Tetragonal RhNi6Au from first principles

This crystal was modelled from RhNi6Cu (P4/mmm) by replacing Cu by Au.

The geometry is from PBEsol (VASP, 500 eV cutoff) under symmetry constraints. Single-point runs followed with r2SCAN (VASP). Values from the machine-learned potential PET-OMat-S follow a separate relaxation.

Computing times, on virtual CPUs of a shared Intel Xeon server
Method | k-points | One run
PBEsol (VASP) | 11×11×6 | not given
r2SCAN (VASP) | 11×11×6 | not given
PET-OMat-S | n/a | under 1 s on 1 CPU
PBEsol+DMFT (w2dynamics) | 14×14×6 | 15 min on 16 CPUs
One run is the wall time to compute the 8-atom cell from scratch, at fixed geometry with those k-points, plus any analysis of its bands, orbitals and charges, which differs between methods. DMFT's k-points and times are for primitive cells, which can have fewer atoms, and one run covers its bands and all the iterations of its loop.

The density of states is a broadened average over interpolated bands, and can be 20% or more from the value at the Fermi level itself. Bulk RhNi6Au was computed with parallel spins. At its relaxed geometry under PBEsol, one antiparallel start ends about 25 meV per magnetic atom higher, and no other order was tried.

The crystal is tetragonal (P4/mmm). Its primitive cell in JSON:
{"lattice_angstrom": [[3.5983, 0.0, 0.0], [0.0, 3.5983, 0.0], [0.0, 0.0, 7.2248]], "species": ["Ni", "Ni", "Ni", "Ni", "Ni", "Ni", "Au", "Rh"], "fractional": [[0.0, 0.0, 0.0], [0.0, 0.0, 0.5], [0.0, 0.5, 0.2415], [0.0, 0.5, 0.7585], [0.5, 0.0, 0.2415], [0.5, 0.0, 0.7585], [0.5, 0.5, 0.5], [0.5, 0.5, 0.0]]}

At 0 K, PET-OMat-S finds no imaginary vibration in a supercell of 32 atoms. In PBEsol it is unstable against its elements.

Property | PBEsol | PET-OMat-S | r2SCAN
Formation energy (eV/atom) | 0.047 | 0.047 | n/a
Spin moment per atom (μB) | 0.57 | n/a | 0.69
Volume per atom (Å³) | 11.69 | 12.17 | n/a
Bulk modulus (GPa) | n/a | 190 | n/a
Density of states at E_F (states/eV per atom) | 1.48 | n/a | 1.09

It has no band gap in PBEsol, and the states at the Fermi level are mainly Ni d. Dynamical mean-field theory (PBEsol+DMFT in w2dynamics; U = 8.5 eV and J = 0.93 eV on Ni d; U = 4.5 eV and J = 0.67 eV on Rh d) describes the paramagnet at 600 K. Such results depend on U and J. The paramagnet is a Fermi liquid. It has a mass enhancement of 2.0 and no large unscreened d moment.